Relaxed structures: PdTe2

The crystal structure of PdTe2 at 1 GPa was changed from pyrite to Pbca or octahedral (1T). The composition was held, and the atoms and the lattice relaxed at 1 GPa within each structure's symmetry.

PdTe2 (Pa-3), at 1 GPa, relaxed in PBEsol (VASP):
{"group": "Pa-3", "cell": {"a": 6.552}, "sites": [["Pd", "4b", 0, 0, 0.5], ["Te", "8c", 0.1309, 0.1309, 0.1309]]}

PdTe2 (Pbca), at 1 GPa, relaxed in PBEsol (VASP):
{"group": "Pbca", "cell": {"a": 6.527, "b": 6.588, "c": 6.537}, "sites": [["Pd", "4a", 0, 0, 0], ["Te", "8c", 0.132, 0.1324, 0.3681]]}
